Relaxed structures: In3S4

One point defect at a time was put into In3S4: S vacancy (4-fold site); B interstitial. The perfect cell has 35 atoms. Its lattice was held, and the atoms relaxed.

In3S4 (P-1), relaxed in r2SCAN:
{"group": "P-1", "cell": {"a": 3.841, "b": 6.546, "c": 7.274, "alpha": 67.75, "beta": 74.69, "gamma": 90.0}, "sites": [["In", "1a", 0, 0, 0], ["In", "2i", 0.2741, 0.2869, 0.4532], ["S", "2i", 0.1287, 0.4576, 0.7409], ["S", "2i", 0.362, 0.0001, 0.2808]]}

In3S4 (P-1), relaxed in PBEsol:
{"group": "P-1", "cell": {"a": 3.817, "b": 6.508, "c": 7.203, "alpha": 112.03, "beta": 105.36, "gamma": 90.0}, "sites": [["In", "1a", 0, 0, 0], ["In", "2i", 0.2741, 0.2879, 0.547], ["S", "2i", 0.1272, 0.4562, 0.2559], ["S", "2i", 0.3616, 0.9978, 0.7184]]}

In3S4 (P-1), relaxed in r2SCAN+D3(BJ):
{"group": "P-1", "cell": {"a": 3.818, "b": 6.519, "c": 7.219, "alpha": 112.44, "beta": 105.33, "gamma": 90.0}, "sites": [["In", "1a", 0, 0, 0], ["In", "2i", 0.2729, 0.2873, 0.5472], ["S", "2i", 0.1286, 0.4568, 0.2555], ["S", "2i", 0.3577, 0.0002, 0.7203]]}

A neutral S vacancy (4-fold site) in In3S4 (P-1), 35-atom cell, relaxed in r2SCAN:
34
Lattice="7.0164 5.7608 -0.0266 -4.4695 5.7608 -6.0037 -2.5469 7.6811 6.0303" pbc="T T T"
In 2.216 11.586 -5.061
In -1.36 9.447 -4.298
S -3.806 9.386 -3.248
S -0.657 11.443 -2.859
S -0.612 3.944 -2.68
S -0.787 7.529 -2.705
In -3.429 6.94 -2.162
In 3.84 9.797 -1.814
In 3.921 5.937 -1.702
In -3.061 11.381 -1.718
S 1.696 9.54 -0.215
S -1.707 13.334 -0.187
In 0.136 15.46 -0.219
S 1.868 5.853 -0.107
In -0.119 7.701 -0.108
S -2.095 17.338 -0.058
S 2.067 1.853 0.022
In 0.025 3.811 0.044
S 4.87 7.894 -0.037
S 2.15 13.266 -0.047
S -1.83 9.702 0.146
S -4.865 11.6 0.122
In 0.089 11.51 0.173
S -1.709 5.772 0.324
In -3.509 13.381 1.532
In 2.981 7.635 1.669
In -3.861 9.714 1.798
In 3.244 11.767 1.809
S 0.63 7.617 2.741
S 0.638 11.657 2.723
S 0.671 15.49 2.698
S 3.665 9.648 3.102
S -3.212 7.849 3.408
In 1.274 9.664 4.178

A neutral S vacancy (4-fold site) in In3S4 (P-1), 35-atom cell, relaxed in PBEsol:
34
Lattice="6.9457 5.7257 -0.019 -4.4309 5.7257 -5.9834 -2.5148 7.6342 6.0024" pbc="T T T"
In 2.244 11.512 -5.059
In -1.341 9.392 -4.268
S -3.781 9.341 -3.281
S -0.595 11.371 -2.803
S -0.639 3.912 -2.702
S -0.746 7.502 -2.663
In -3.362 6.938 -2.134
In 3.79 9.747 -1.805
In -3.057 11.293 -1.737
S -1.744 13.325 -0.179
S 1.907 5.785 -0.059
S 4.857 7.822 -0.069
S 1.803 9.526 -0.082
S 2.074 13.288 -0.061
In 0.073 15.351 -0.115
S 1.995 1.823 0.039
In 0.022 3.804 0.02
In -0.077 7.677 -0.033
S -2.032 17.157 -0.048
S -1.833 9.669 0.088
S -4.912 11.477 0.061
In 0.079 11.466 0.057
S -1.745 5.752 0.252
In -3.557 13.326 1.536
In 3.048 7.61 1.715
In -3.84 9.622 1.75
In 3.147 11.626 1.772
S 0.663 7.574 2.711
S 0.626 11.547 2.688
S 0.612 15.401 2.665
S 3.73 9.593 3.188
S -3.197 7.764 3.361
In 1.297 9.592 4.201
In 1.344 13.504 4.265

A neutral S vacancy (4-fold site) in In3S4 (P-1), 35-atom cell, relaxed in r2SCAN+D3(BJ):
34
Lattice="6.9621 5.7264 -0.0442 -4.4197 5.7264 -5.9584 -2.5424 7.6352 6.0027" pbc="T T T"
In 2.245 11.515 -5.028
In -1.334 9.399 -4.264
S -3.79 9.337 -3.244
S -0.606 11.378 -2.809
S -0.591 3.909 -2.671
S -0.75 7.497 -2.669
In -3.394 6.914 -2.154
In 3.81 9.749 -1.812
In 3.894 5.877 -1.724
In -3.064 11.307 -1.708
S 1.737 9.489 -0.166
S -1.736 13.302 -0.172
In 0.107 15.356 -0.169
S 1.883 5.795 -0.098
In -0.108 7.665 -0.06
S 4.863 7.829 -0.056
S 2.114 13.241 -0.072
S 1.998 1.863 -0.005
In 0.03 3.788 0.017
S -2.04 17.191 -0.029
S -1.832 9.66 0.131
S -4.901 11.514 0.102
In 0.086 11.461 0.084
S -1.698 5.731 0.327
In -3.539 13.313 1.546
In 2.999 7.607 1.673
In -3.841 9.634 1.786
In 3.187 11.665 1.775
S 0.622 7.575 2.708
S 0.62 11.57 2.683
S 0.626 15.394 2.672
S 3.694 9.592 3.119
S -3.184 7.78 3.394
In 1.27 9.601 4.17

A neutral B interstitial in In3S4 (P-1), 35-atom cell, relaxed in r2SCAN:
36
Lattice="7.0164 5.7608 -0.0266 -4.4695 5.7608 -6.0037 -2.5469 7.6811 6.0303" pbc="T T T"
In -4.48 5.805 -5.96
S -2.338 7.479 -5.947
In -1.331 9.594 -4.374
S -3.823 9.679 -3.41
S 2.529 7.637 -3.312
S 2.559 11.609 -3.346
B -1.184 3.941 -2.936
S -0.708 11.494 -2.754
S -0.883 7.694 -2.696
In 3.694 9.629 -2.198
S 0.372 3.959 -2.008
In -3.32 7.596 -1.951
In -3.106 11.575 -1.73
S -5.3 11.554 -0.269
In 0.154 11.536 -0.159
In 0.08 7.797 -0.127
S -1.849 9.75 -0.072
S 2.142 9.665 -0.083
S 2.195 5.858 0.009
S -1.742 13.459 -0.028
S 2.049 13.55 -0.019
S 5.16 7.662 0.085
In 0.079 15.373 0.125
S -1.876 17.183 0.071
S -1.92 6.017 0.185
In -0.449 3.964 0.292
In 3.176 7.679 1.699
In -3.719 13.383 1.659
In -3.626 9.777 1.754
In 3.235 11.522 1.83
S 0.786 11.468 2.63
S 0.709 7.727 2.7
S 3.896 9.565 3.298
S 3.658 13.52 3.413
In 1.153 13.552 4.02
In 1.433 9.587 4.291

A neutral B interstitial in In3S4 (P-1), 35-atom cell, relaxed in PBEsol:
36
Lattice="6.9457 5.7257 -0.019 -4.4309 5.7257 -5.9834 -2.5148 7.6342 6.0024" pbc="T T T"
S -2.354 7.47 -5.901
In 2.485 11.498 -5.922
In -1.314 9.52 -4.316
S -3.782 9.6 -3.374
S 2.479 7.601 -3.294
S 2.519 11.554 -3.288
B -1.15 3.895 -2.939
S -0.678 11.434 -2.752
S -0.798 7.609 -2.68
In 3.668 9.566 -2.17
S 0.405 3.909 -2.038
In -3.223 7.538 -1.887
In -3.074 11.517 -1.744
S -5.226 11.493 -0.241
In 0.097 7.736 -0.122
S -1.83 9.641 -0.111
S 2.11 9.588 -0.074
In 0.147 11.463 -0.143
S -1.766 13.379 -0.078
S 2.11 5.842 0.011
S 5.077 7.618 0.042
S 2.037 13.472 0.028
S -1.888 17.113 0.046
S -1.898 5.955 0.137
In 0.061 15.283 0.117
In -0.38 3.913 0.28
In -3.715 13.284 1.628
In 3.138 7.648 1.697
In -3.636 9.704 1.696
In 3.215 11.481 1.84
S 0.766 11.412 2.621
S 0.673 7.691 2.661
S 3.874 9.52 3.294
S 3.649 13.46 3.404
In 1.158 13.489 4.025
In 1.403 9.538 4.269

A neutral B interstitial in In3S4 (P-1), 35-atom cell, relaxed in r2SCAN+D3(BJ):
36
Lattice="6.9621 5.7264 -0.0442 -4.4197 5.7264 -5.9584 -2.5424 7.6352 6.0027" pbc="T T T"
S -2.331 7.459 -5.89
In 2.525 11.5 -5.931
In -1.317 9.53 -4.323
S -3.796 9.606 -3.359
S 2.512 7.583 -3.312
S 2.547 11.563 -3.304
B -1.163 3.896 -2.937
S -0.808 7.632 -2.67
S -0.69 11.431 -2.747
In 3.673 9.565 -2.2
S 0.396 3.905 -2.023
In -3.232 7.549 -1.874
In -3.086 11.517 -1.724
S -5.264 11.493 -0.259
In 0.15 11.468 -0.151
In 0.094 7.745 -0.118
S 2.119 9.589 -0.091
S -1.835 9.652 -0.081
S -1.766 13.385 -0.056
S 2.125 5.848 -0.005
S 2.04 13.477 0.005
S 5.104 7.611 0.05
In 0.069 15.282 0.103
S -1.889 17.109 0.072
S -1.891 5.967 0.173
In -0.402 3.92 0.277
In 3.139 7.645 1.679
In -3.621 9.697 1.73
In -3.703 13.297 1.657
In 3.217 11.472 1.819
S 0.769 11.411 2.618
S 0.654 7.693 2.663
S 3.878 9.513 3.269
S 3.662 13.448 3.387
In 1.158 13.483 4.02
In 1.389 9.538 4.262
